Crystal record: FeRh2In (Pm-3m)

This crystal was derived from FeRh2In (Fm-3m) by rearranging the Fe and In atoms into a pattern of space group Pm-3m.

Method
We optimised the atoms and lattice with plane-wave PBEsol in VASP, keeping the symmetry. For comparison we relaxed it with the machine-learned potential PET-OMat-S.

Computing times, on virtual CPUs of a shared Intel Xeon server
Method | k-points | One run
PBEsol (VASP) | 6×6×6 | not given
r2SCAN (VASP) | 6×6×6 | not given
PET-OMat-S | n/a | under 1 s on 1 CPU
PBEsol+DMFT (w2dynamics) | 6×6×6 | 10 min on 16 CPUs
One run is the wall time to compute the 16-atom cell from scratch, at fixed geometry with those k-points, plus any analysis of its bands, orbitals and charges, which differs between methods. DMFT's k-points and times are for primitive cells, which can have fewer atoms, and one run covers its bands and all the iterations of its loop.

The orbital moments come from the runs for the magnetic anisotropy, which add spin-orbit coupling to each method's collinear density on a finer k-mesh than the one listed (in the first method, 7×7×7), with the spins along a cube axis. The element is Fe. Such a moment is a mean over its atoms, is positive along an atom's spin, and counts only what lies near the atom, in a way that differs between programs. In tests, PBEsol's were about right for Ni, but 25 to 40% below the measured ones for Fe and Co. The spins were started parallel, and another order may lie lower.

Structure
The crystal is cubic (Pm-3m). Its primitive cell in fractional coordinates:
a, b, c = 6.163, 6.163, 6.163 Å; α, β, γ = 90°, 90°, 90°
Fe 0 0 0
Fe 0 0.5 0.5
Fe 0.5 0 0.5
Fe 0 0 0.5
In 0.5 0.5 0
In 0.5 0.5 0.5
In 0.5 0 0
In 0 0.5 0
Rh 0.7631 0.7631 0.7369
Rh 0.7631 0.2369 0.2631
Rh 0.2369 0.7631 0.2631
Rh 0.2369 0.2369 0.7369
Rh 0.2369 0.2369 0.2631
Rh 0.2369 0.7631 0.7369
Rh 0.7631 0.2369 0.7369
Rh 0.7631 0.7631 0.2631

Properties
Formation energy (eV/atom): PBEsol gives −0.188, PET-OMat-S gives −0.214
Spin moment per atom (μB): PBEsol gives 1.04
Volume per atom (Å³): PBEsol gives 14.63, PET-OMat-S gives 15.27
Orbital moment of the most magnetic element (μB): PBEsol gives 0.070

It has no band gap in PBEsol, and the states at the Fermi level are mainly Rh d and Fe d. r2SCAN in the program VASP disagrees on the formation energy, giving −0.351 eV/atom. LDA in the program GPAW has no result, as it didn't converge within the allowed steps. Dynamical mean-field theory (PBEsol+DMFT in w2dynamics; U = 6.6 eV and J = 0.82 eV on Fe d; U = 4.5 eV and J = 0.67 eV on Rh d) describes the paramagnet at 600 K. Such results depend on U and J. The paramagnet is a bad metal, in which d electrons of Fe scatter too strongly to form quasiparticles, so it has no mass enhancement. It has unscreened d moments of up to 3.0 μB.

Stability
At 0 K, PET-OMat-S finds no imaginary vibration at the zone centre.